Crystal record: LaAgCuZn3 (P-6m2)

The starting structure is a calculated one from the Open Quantum Materials Database.

We optimised the atoms and lattice with plane-wave r2SCAN in our DFT code, keeping the symmetry. For comparison we relaxed it with PBEsol (our DFT code).

Computing times, on virtual CPUs of a shared AMD EPYC server
Method | k-points | One run
r2SCAN (our DFT code) | 8×8×9 | 48 s on 1 CPU
PBEsol (our DFT code) | 8×8×9 | 48 s on 1 CPU
SCAN+rVV10 (VASP) | 8×8×9 | not given
LAK (VASP) | 8×8×9 | not given
HSE06 (our DFT code) | 7×7×7 | 64 s on 4 CPUs
One run is the wall time to compute the 6-atom cell from scratch, at fixed geometry with those k-points, plus any analysis of its bands, orbitals and charges, which differs between methods.

The plasma energy is the unscreened one, from the bands' slopes on the Fermi surface, which was sampled on a fine grid of its own, and not on the k-mesh. It is not the plasmon's energy, which is shifted by transitions between bands. Among metals that have been measured, Drude fits to optical data mostly come within 10% of such values for simple and noble metals. They are up to about 40% lower for transition metals and their compounds, and lower still for strongly correlated ones. The mean over directions is a root mean square. The resistivity is only the part that phonons cause in a perfect, ordered crystal, by the Boltzmann equation with harmonic phonons and no thermal expansion. In tests, half of 74 compounds measured 1.1 to 2 times r2SCAN's value, or 1.2 to 2.1 times PBEsol's, in part from their defects. A quarter measured more, carbides often several times as much, and a few about a third less than was computed. The mean over directions is the inverse of the mean conductivity, and is near a polycrystal's value.

data_LaAgCuZn3
_symmetry_space_group_name_H-M 'P-6m2'
_symmetry_Int_Tables_number 187
_cell_length_a 5.375
_cell_length_b 5.375
_cell_length_c 4.33
_cell_angle_alpha 90
_cell_angle_beta 90
_cell_angle_gamma 120
loop_
_atom_site_label
_atom_site_fract_x
_atom_site_fract_y
_atom_site_fract_z
Cu1 0.3333 0.6667 0
Zn1 0.0108 0.5054 0.5
Ag1 0.6667 0.3333 0
La1 0 0 0

Property | Method and value
Formation energy (eV/atom) | r2SCAN gives −0.289, PBEsol gives −0.276
Volume per atom (Å³) | r2SCAN gives 18.06, PBEsol gives 17.55
Resistivity from phonons at 300 K (mean over directions), in μΩ cm | r2SCAN gives 21.9, PBEsol gives 20.0
Drude plasma energy (mean over directions), in eV | r2SCAN gives 5.09, PBEsol gives 4.92

It has no band gap in r2SCAN. It has none in HSE06 either.

At 0 K, r2SCAN finds no imaginary vibration in a supercell of 72 atoms.